Relaxed structures: Zr4NbZn5

One point defect at a time was put into Zr4NbZn5: Zn vacancy (site 1 of 3); Zn vacancy (site 2 of 3); Zn vacancy (site 3 of 3). The perfect cell has 40 atoms. Its lattice was held, and the atoms relaxed.

A neutral Zn vacancy (site 1 of 3) in Zr4NbZn5 (P4/mmm), 40-atom cell, relaxed in r2SCAN:
{"group": "I4/mmm", "cell": {"a": 6.746, "c": 31.409}, "sites": [["Nb", "8f", 0.25, 0.25, 0.25], ["Zn", "2a", 0, 0, 0], ["Zn", "4c", 0, 0.5, 0], ["Zn", "4e", 0, 0, 0.1006], ["Zn", "4e", 0, 0, 0.2057], ["Zn", "4e", 0, 0, 0.2954], ["Zn", "4e", 0, 0, 0.396], ["Zn", "8g", 0, 0.5, 0.1025], ["Zn", "8g", 0, 0.5, 0.2053], ["Zr", "16m", 0.2432, 0.2432, 0.4496], ["Zr", "16m", 0.2488, 0.2488, 0.1544]]}

A neutral Zn vacancy (site 1 of 3) in Zr4NbZn5 (P4/mmm), 40-atom cell, relaxed in PBEsol:
{"group": "I4/mmm", "cell": {"a": 6.736, "c": 30.661}, "sites": [["Nb", "8f", 0.25, 0.25, 0.25], ["Zn", "2a", 0, 0, 0], ["Zn", "4c", 0, 0.5, 0], ["Zn", "4e", 0, 0, 0.1003], ["Zn", "4e", 0, 0, 0.2061], ["Zn", "4e", 0, 0, 0.2953], ["Zn", "4e", 0, 0, 0.3948], ["Zn", "8g", 0, 0.5, 0.1028], ["Zn", "8g", 0, 0.5, 0.2055], ["Zr", "16m", 0.2423, 0.2423, 0.4495], ["Zr", "16m", 0.2482, 0.2482, 0.1547]]}

A neutral Zn vacancy (site 2 of 3) in Zr4NbZn5 (P4/mmm), 40-atom cell, relaxed in r2SCAN:
{"group": "I4mm", "cell": {"a": 6.746, "c": 31.409}, "sites": [["Nb", "8c", 0.2342, 0.2342, 0.2516], ["Zn", "2a", 0, 0, 0.0001], ["Zn", "2a", 0, 0, 0.1041], ["Zn", "2a", 0, 0, 0.2016], ["Zn", "2a", 0, 0, 0.3979], ["Zn", "2a", 0, 0, 0.4991], ["Zn", "2a", 0, 0, 0.6029], ["Zn", "2a", 0, 0, 0.7095], ["Zn", "2a", 0, 0, 0.7938], ["Zn", "2a", 0, 0, 0.8937], ["Zn", "4b", 0, 0.5, 0.1034], ["Zn", "4b", 0, 0.5, 0.2064], ["Zn", "4b", 0, 0.5, 0.2951], ["Zn", "4b", 0, 0.5, 0.3961], ["Zn", "4b", 0, 0.5, 0.4997], ["Zr", "8c", 0.2425, 0.2425, 0.3447], ["Zr", "8c", 0.2483, 0.2483, 0.6549], ["Zr", "8c", 0.2485, 0.2485, 0.9479], ["Zr", "8c", 0.2499, 0.2499, 0.5514]]}

A neutral Zn vacancy (site 2 of 3) in Zr4NbZn5 (P4/mmm), 40-atom cell, relaxed in PBEsol:
{"group": "I4mm", "cell": {"a": 6.736, "c": 30.661}, "sites": [["Nb", "8c", 0.2368, 0.2368, 0.2514], ["Zn", "2a", 0, 0, 0.0003], ["Zn", "2a", 0, 0, 0.1043], ["Zn", "2a", 0, 0, 0.2023], ["Zn", "2a", 0, 0, 0.3985], ["Zn", "2a", 0, 0, 0.4987], ["Zn", "2a", 0, 0, 0.6036], ["Zn", "2a", 0, 0, 0.7091], ["Zn", "2a", 0, 0, 0.7944], ["Zn", "2a", 0, 0, 0.8928], ["Zn", "4b", 0, 0.5, 0.1037], ["Zn", "4b", 0, 0.5, 0.2064], ["Zn", "4b", 0, 0.5, 0.295], ["Zn", "4b", 0, 0.5, 0.3957], ["Zn", "4b", 0, 0.5, 0.4997], ["Zr", "8c", 0.2416, 0.2416, 0.3442], ["Zr", "8c", 0.2479, 0.2479, 0.9476], ["Zr", "8c", 0.2487, 0.2487, 0.6554], ["Zr", "8c", 0.2496, 0.2496, 0.5516]]}

A neutral Zn vacancy (site 3 of 3) in Zr4NbZn5 (P4/mmm), 40-atom cell, relaxed in r2SCAN:
{"group": "I4mm", "cell": {"a": 6.746, "c": 31.409}, "sites": [["Nb", "8c", 0.2493, 0.2493, 0.7509], ["Zn", "2a", 0, 0, 0.1041], ["Zn", "2a", 0, 0, 0.2059], ["Zn", "2a", 0, 0, 0.294], ["Zn", "2a", 0, 0, 0.5002], ["Zn", "2a", 0, 0, 0.6025], ["Zn", "2a", 0, 0, 0.7065], ["Zn", "2a", 0, 0, 0.7975], ["Zn", "2a", 0, 0, 0.8961], ["Zn", "2a", 0, 0, 0.9968], ["Zn", "4b", 0, 0.5, 0.1034], ["Zn", "4b", 0, 0.5, 0.2061], ["Zn", "4b", 0, 0.5, 0.2958], ["Zn", "4b", 0, 0.5, 0.3963], ["Zn", "4b", 0, 0.5, 0.4986], ["Zr", "8c", 0.2428, 0.2428, 0.3463], ["Zr", "8c", 0.2433, 0.2433, 0.4466], ["Zr", "8c", 0.2486, 0.2486, 0.051], ["Zr", "8c", 0.2492, 0.2492, 0.6552]]}

A neutral Zn vacancy (site 3 of 3) in Zr4NbZn5 (P4/mmm), 40-atom cell, relaxed in PBEsol:
{"group": "I4mm", "cell": {"a": 6.736, "c": 30.661}, "sites": [["Nb", "8c", 0.2491, 0.2491, 0.7509], ["Zn", "2a", 0, 0, 0.1048], ["Zn", "2a", 0, 0, 0.2058], ["Zn", "2a", 0, 0, 0.2931], ["Zn", "2a", 0, 0, 0.5011], ["Zn", "2a", 0, 0, 0.6025], ["Zn", "2a", 0, 0, 0.7069], ["Zn", "2a", 0, 0, 0.7976], ["Zn", "2a", 0, 0, 0.896], ["Zn", "2a", 0, 0, 0.9961], ["Zn", "4b", 0, 0.5, 0.1038], ["Zn", "4b", 0, 0.5, 0.2063], ["Zn", "4b", 0, 0.5, 0.2955], ["Zn", "4b", 0, 0.5, 0.396], ["Zn", "4b", 0, 0.5, 0.4985], ["Zr", "8c", 0.2421, 0.2421, 0.4464], ["Zr", "8c", 0.2421, 0.2421, 0.346], ["Zr", "8c", 0.2478, 0.2478, 0.0512], ["Zr", "8c", 0.2487, 0.2487, 0.6555]]}
